Relaxed structures: HfSeHBr

One point defect at a time was put into a sheet of HfSeHBr: Hf vacancy; Se vacancy. The perfect cell has 36 atoms. Its lattice was held, and the atoms relaxed.

A sheet of HfSeHBr, relaxed in HSE06:
36
Lattice="10.7239 0 0 -5.3619 9.2872 0 0 0 16.6898" pbc="T T F"
Br 0 0 6.527
Br 3.575 0 6.527
Br 7.149 0 6.527
Br -1.787 3.096 6.527
Br 1.787 3.096 6.527
Br 5.362 3.096 6.527
Br -3.575 6.191 6.527
Br 0 6.191 6.527
Br 3.575 6.191 6.527
H 1.787 1.032 8.341
H 5.362 1.032 8.341
H 8.937 1.032 8.341
H 0 4.128 8.341
H 3.575 4.128 8.341
H 7.149 4.128 8.341
H -1.787 7.223 8.341
H 1.787 7.223 8.341
H 5.362 7.223 8.341
Hf 0 2.064 8.472
Hf 3.575 2.064 8.472
Hf 7.149 2.064 8.472
Hf -1.787 5.16 8.472
Hf 1.787 5.16 8.472
Hf 5.362 5.16 8.472
Hf -3.575 8.255 8.472
Hf 0 8.255 8.472
Hf 3.575 8.255 8.472
Se 0 0 10.158
Se 3.575 0 10.158
Se 7.149 0 10.158
Se -1.787 3.096 10.158
Se 1.787 3.096 10.158
Se 5.362 3.096 10.158
Se -3.575 6.191 10.158
Se 0 6.191 10.158
Se 3.575 6.191 10.158

A sheet of HfSeHBr, relaxed in PBEsol:
36
Lattice="10.6039 0 0 -5.3019 9.1832 0 0 0 16.6898" pbc="T T F"
Br 0 0 6.534
Br 3.535 0 6.534
Br 7.069 0 6.534
Br -1.767 3.061 6.534
Br 1.767 3.061 6.534
Br 5.302 3.061 6.534
Br -3.535 6.122 6.534
Br 0 6.122 6.534
Br 3.535 6.122 6.534
H 1.767 1.02 8.35
H 5.302 1.02 8.35
H 8.837 1.02 8.35
H 0 4.081 8.35
H 3.535 4.081 8.35
H 7.069 4.081 8.35
H -1.767 7.143 8.35
H 1.767 7.143 8.35
H 5.302 7.143 8.35
Hf 0 2.041 8.457
Hf 3.535 2.041 8.457
Hf 7.069 2.041 8.457
Hf -1.767 5.102 8.457
Hf 1.767 5.102 8.457
Hf 5.302 5.102 8.457
Hf -3.535 8.163 8.457
Hf 0 8.163 8.457
Hf 3.535 8.163 8.457
Se 0 0 10.156
Se 3.535 0 10.156
Se 7.069 0 10.156
Se -1.767 3.061 10.156
Se 1.767 3.061 10.156
Se 5.302 3.061 10.156
Se -3.535 6.122 10.156
Se 0 6.122 10.156
Se 3.535 6.122 10.156

A sheet of HfSeHBr, relaxed in r2SCAN:
36
Lattice="10.7343 0 0 -5.3671 9.2962 0 0 0 16.6898" pbc="T T F"
Br 0 0 6.521
Br 3.578 0 6.521
Br 7.156 0 6.521
Br -1.789 3.099 6.521
Br 1.789 3.099 6.521
Br 5.367 3.099 6.521
Br -3.578 6.197 6.521
Br 0 6.197 6.521
Br 3.578 6.197 6.521
H 1.789 1.033 8.345
H 5.367 1.033 8.345
H 8.945 1.033 8.345
H 0 4.132 8.345
H 3.578 4.132 8.345
H 7.156 4.132 8.345
H -1.789 7.23 8.345
H 1.789 7.23 8.345
H 5.367 7.23 8.345
Hf 0 2.066 8.473
Hf 3.578 2.066 8.473
Hf 7.156 2.066 8.473
Hf -1.789 5.165 8.473
Hf 1.789 5.165 8.473
Hf 5.367 5.165 8.473
Hf -3.578 8.263 8.473
Hf 0 8.263 8.473
Hf 3.578 8.263 8.473
Se 0 0 10.159
Se 3.578 0 10.159
Se 7.156 0 10.159
Se -1.789 3.099 10.159
Se 1.789 3.099 10.159
Se 5.367 3.099 10.159
Se -3.578 6.197 10.159
Se 0 6.197 10.159
Se 3.578 6.197 10.159

A sheet of HfSeHBr, relaxed in r2SCAN+SOC:
36
Lattice="10.7272 0 0 -5.3636 9.2901 0 0 0 16.6898" pbc="T T F"
Br 0 0 6.521
Br 3.576 0 6.521
Br 7.151 0 6.521
Br -1.788 3.097 6.521
Br 1.788 3.097 6.521
Br 5.364 3.097 6.521
Br -3.576 6.193 6.521
Br 0 6.193 6.521
Br 3.576 6.193 6.521
H 1.788 1.032 8.344
H 5.364 1.032 8.344
H 8.939 1.032 8.344
H 0 4.129 8.344
H 3.576 4.129 8.344
H 7.151 4.129 8.344
H -1.788 7.226 8.344
H 1.788 7.226 8.344
H 5.364 7.226 8.344
Hf 0 2.064 8.473
Hf 3.576 2.064 8.473
Hf 7.151 2.064 8.473
Hf -1.788 5.161 8.473
Hf 1.788 5.161 8.473
Hf 5.364 5.161 8.473
Hf -3.576 8.258 8.473
Hf 0 8.258 8.473
Hf 3.576 8.258 8.473
Se 0 0 10.159
Se 3.576 0 10.159
Se 7.151 0 10.159
Se -1.788 3.097 10.159
Se 1.788 3.097 10.159
Se 5.364 3.097 10.159
Se -3.576 6.193 10.159
Se 0 6.193 10.159
Se 3.576 6.193 10.159

A neutral Hf vacancy in a sheet of HfSeHBr, 36-atom cell, relaxed in HSE06:
35
Lattice="10.7239 0 0 -5.3619 9.2872 0 0 0 16.6898" pbc="T T F"
Br 5.362 3.065 6.482
Br -3.548 6.207 6.482
Br 0 6.212 6.488
Br 3.548 6.207 6.482
Br -1.77 9.277 6.488
Br 1.77 9.277 6.488
Br 1.82 3.115 6.596
Br 8.903 3.115 6.596
Br 5.362 9.249 6.596
H 3.645 4.168 8.248
H 7.079 4.168 8.248
H 5.362 7.142 8.248
H 5.362 1.069 8.33
Hf 5.362 5.16 8.329
H -1.82 7.205 8.33
H 1.82 7.205 8.33
Hf 3.551 2.037 8.412
Hf 7.173 2.037 8.412
Hf -1.752 5.152 8.412
Hf 1.752 5.152 8.412
Hf -3.564 8.289 8.412
Hf 0 8.255 8.449
Hf 3.564 8.289 8.412
H 1.833 1.005 8.458
H 8.891 1.005 8.458
H 0 4.181 8.458
Se 0 6.22 10.123
Se -1.763 9.273 10.123
Se 1.763 9.273 10.123
Se 5.362 3.19 10.212
Se 3.656 6.144 10.212
Se 7.068 6.144 10.212
Se 2.279 3.38 10.317
Se 8.444 3.38 10.317
Se 5.362 8.719 10.317

A neutral Hf vacancy in a sheet of HfSeHBr, 36-atom cell, relaxed in PBEsol:
35
Lattice="10.6039 0 0 -5.3019 9.1832 0 0 0 16.6898" pbc="T T F"
Br 5.302 3.036 6.497
Br -3.513 6.135 6.497
Br 0 6.132 6.501
Br 3.513 6.135 6.497
Br -1.759 9.178 6.501
Br 1.759 9.178 6.501
Br 1.788 3.073 6.592
Br 8.816 3.073 6.592
Br 5.302 9.16 6.592
H 5.302 1.051 8.342
H 3.584 4.11 8.266
H 7.019 4.11 8.266
Hf 5.302 5.102 8.332
H -1.794 7.127 8.342
H 1.794 7.127 8.342
H 5.302 7.085 8.266
Hf 3.509 2.024 8.405
Hf 7.095 2.024 8.405
Hf -1.74 5.088 8.405
Hf 1.74 5.088 8.405
Hf -3.533 8.193 8.405
Hf 0 8.163 8.425
Hf 3.533 8.193 8.405
H 1.777 1.015 8.488
H 8.826 1.015 8.488
H 0 4.093 8.488
Se 0 6.148 10.114
Se -1.745 9.17 10.114
Se 1.745 9.17 10.114
Se 5.302 3.145 10.193
Se 3.608 6.08 10.193
Se 6.996 6.08 10.193
Se 2.152 3.283 10.279
Se 8.452 3.283 10.279
Se 5.302 8.739 10.279

A neutral Hf vacancy in a sheet of HfSeHBr, 36-atom cell, relaxed in r2SCAN:
35
Lattice="10.7343 0 0 -5.3671 9.2962 0 0 0 16.6898" pbc="T T F"
Br 5.367 3.075 6.482
Br -3.557 6.21 6.482
Br 0 6.212 6.484
Br 3.557 6.21 6.482
Br -1.776 9.289 6.484
Br 1.776 9.289 6.484
Br 1.818 3.115 6.591
Br 8.916 3.115 6.591
Br 5.367 9.263 6.591
H 5.367 1.071 8.335
H 3.647 4.171 8.269
H 7.088 4.171 8.269
Hf 5.367 5.165 8.344
H -1.822 7.211 8.335
H 1.822 7.211 8.335
H 5.367 7.151 8.269
Hf 3.552 2.045 8.415
Hf 7.182 2.045 8.415
Hf -1.758 5.152 8.415
Hf 1.758 5.152 8.415
Hf -3.573 8.296 8.415
Hf 0 8.263 8.442
Hf 3.573 8.296 8.415
H 1.845 1 8.465
H 8.889 1 8.465
H 0 4.197 8.465
Se 0 6.227 10.118
Se -1.764 9.281 10.118
Se 1.764 9.281 10.118
Se 5.367 3.183 10.208
Se 3.651 6.155 10.208
Se 7.083 6.155 10.208
Se 2.182 3.326 10.291
Se 8.552 3.326 10.291
Se 5.367 8.842 10.291

A neutral Hf vacancy in a sheet of HfSeHBr, 36-atom cell, relaxed in r2SCAN+SOC:
35
Lattice="10.7272 0 0 -5.3636 9.2901 0 0 0 16.6898" pbc="T T F"
Br 5.364 3.075 6.484
Br -3.557 6.204 6.484
Br 0 6.207 6.484
Br 3.557 6.204 6.484
Br -1.776 9.283 6.484
Br 1.776 9.283 6.484
Br 1.818 3.114 6.589
Br 8.91 3.114 6.589
Br 5.364 9.256 6.589
H 5.364 1.069 8.336
H 3.642 4.167 8.276
H 7.086 4.167 8.276
Hf 5.364 5.161 8.349
H 5.364 7.15 8.276
H -1.82 7.207 8.336
H 1.82 7.207 8.336
Hf 3.549 2.046 8.417
Hf 7.178 2.046 8.417
Hf -1.758 5.147 8.417
Hf 1.758 5.147 8.417
Hf -3.573 8.29 8.417
Hf 0 8.258 8.439
Hf 3.573 8.29 8.417
H 1.845 0.999 8.468
H 8.882 0.999 8.468
H 0 4.195 8.468
Se 0 6.224 10.118
Se -1.762 9.275 10.118
Se 1.762 9.275 10.118
Se 5.364 3.177 10.204
Se 3.645 6.153 10.204
Se 7.082 6.153 10.204
Se 2.151 3.307 10.28
Se 8.576 3.307 10.28
Se 5.364 8.87 10.28

A neutral Se vacancy in a sheet of HfSeHBr, 36-atom cell, relaxed in HSE06:
35
Lattice="10.7239 0 0 -5.3619 9.2872 0 0 0 16.6898" pbc="T T F"
Br 0 0 6.397
Br 3.57 0.01 6.53
Br 7.153 0.01 6.53
Br 1.794 3.087 6.53
Br 8.93 3.087 6.53
Br 0 6.191 6.525
Br 3.586 6.19 6.53
Br 7.138 6.19 6.53
Br 5.362 3.096 6.558
H 0 4.14 8.333
H -1.777 7.217 8.333
H 1.777 7.217 8.333
H 1.697 0.98 8.404
H 5.362 1.014 8.368
H 9.027 0.98 8.404
Hf 0 2.017 8.391
H 3.559 4.137 8.368
H 7.165 4.137 8.368
H 5.362 7.328 8.404
Hf -3.615 8.278 8.391
Hf 3.615 8.278 8.391
Hf 3.567 2.059 8.49
Hf 7.157 2.059 8.49
Hf -1.775 5.166 8.484
Hf 1.775 5.166 8.484
Hf 5.362 5.169 8.49
Hf 0 8.241 8.484
Se -1.745 3.049 10.144
Se 1.745 3.049 10.144
Se -3.594 6.251 10.144
Se 3.594 6.251 10.144
Se -1.849 9.273 10.144
Se 1.849 9.273 10.144
Se 5.362 3.096 10.163
Se 0 6.191 10.181

A neutral Se vacancy in a sheet of HfSeHBr, 36-atom cell, relaxed in PBEsol:
35
Lattice="10.6039 0 0 -5.3019 9.1832 0 0 0 16.6898" pbc="T T F"
Br 0 0 6.428
Br 3.532 0.013 6.532
Br 7.072 0.013 6.532
Br 1.777 3.052 6.532
Br 8.827 3.052 6.532
Br 0 6.122 6.532
Br 3.547 6.118 6.532
Br 7.056 6.118 6.532
Br 5.302 3.061 6.562
H 0 4.085 8.335
H -1.764 7.141 8.335
H 1.764 7.141 8.335
H 1.672 0.965 8.446
H 5.302 1.006 8.373
H 8.932 0.965 8.446
Hf 0 2.018 8.376
H 3.522 4.089 8.373
H 7.082 4.089 8.373
H 5.302 7.253 8.446
Hf -3.554 8.174 8.376
Hf 3.554 8.174 8.376
Hf 3.525 2.035 8.47
Hf 7.079 2.035 8.47
Hf -1.759 5.106 8.465
Hf 1.759 5.106 8.465
Hf 5.302 5.113 8.47
Hf 0 8.154 8.465
Se -1.726 3.023 10.141
Se 1.726 3.023 10.141
Se -3.547 6.177 10.141
Se 3.547 6.177 10.141
Se -1.821 9.167 10.141
Se 1.821 9.167 10.141
Se 5.302 3.061 10.156
Se 0 6.122 10.17

A neutral Se vacancy in a sheet of HfSeHBr, 36-atom cell, relaxed in r2SCAN:
35
Lattice="10.7343 0 0 -5.3671 9.2962 0 0 0 16.6898" pbc="T T F"
Br 0 0 6.388
Br 3.574 0.013 6.523
Br 7.16 0.013 6.523
Br 1.798 3.088 6.523
Br 8.936 3.088 6.523
Br 0 6.197 6.519
Br 3.592 6.195 6.523
Br 7.143 6.195 6.523
Br 5.367 3.099 6.553
H 0 4.144 8.334
H -1.778 7.224 8.334
H 1.778 7.224 8.334
H 1.678 0.969 8.419
H 5.367 1.014 8.373
H 9.056 0.969 8.419
Hf 0 2.026 8.384
H 3.562 4.141 8.373
H 7.173 4.141 8.373
H 5.367 7.358 8.419
Hf -3.613 8.283 8.384
Hf 3.613 8.283 8.384
Hf 3.571 2.062 8.493
Hf 7.164 2.062 8.493
Hf -1.778 5.171 8.485
Hf 1.778 5.171 8.485
Hf 5.367 5.173 8.493
Hf 0 8.25 8.485
Se -1.746 3.051 10.145
Se 1.746 3.051 10.145
Se -3.598 6.259 10.145
Se 3.598 6.259 10.145
Se -1.852 9.283 10.145
Se 1.852 9.283 10.145
Se 5.367 3.099 10.165
Se 0 6.197 10.182

A neutral Se vacancy in a sheet of HfSeHBr, 36-atom cell, relaxed in r2SCAN+SOC:
35
Lattice="10.7272 0 0 -5.3636 9.2901 0 0 0 16.6898" pbc="T T F"
Br 0 0 6.389
Br 3.571 0.013 6.523
Br 7.156 0.013 6.523
Br 1.797 3.086 6.523
Br 8.93 3.086 6.523
Br 0 6.193 6.517
Br 3.589 6.191 6.523
Br 7.138 6.191 6.523
Br 5.364 3.097 6.553
H 0 4.143 8.333
H -1.776 7.219 8.333
H 1.776 7.219 8.333
H 1.677 0.968 8.419
H 5.364 1.013 8.373
H 9.051 0.968 8.419
Hf 0 2.025 8.385
H 3.559 4.138 8.373
H 7.168 4.138 8.373
H 5.364 7.354 8.419
Hf -3.61 8.278 8.385
Hf 3.61 8.278 8.385
Hf 3.568 2.06 8.493
Hf 7.159 2.06 8.493
Hf -1.776 5.168 8.485
Hf 1.776 5.168 8.485
Hf 5.364 5.17 8.493
Hf 0 8.245 8.485
Se -1.745 3.049 10.145
Se 1.745 3.049 10.145
Se -3.596 6.255 10.145
Se 3.596 6.255 10.145
Se -1.851 9.276 10.145
Se 1.851 9.276 10.145
Se 5.364 3.097 10.165
Se 0 6.193 10.183
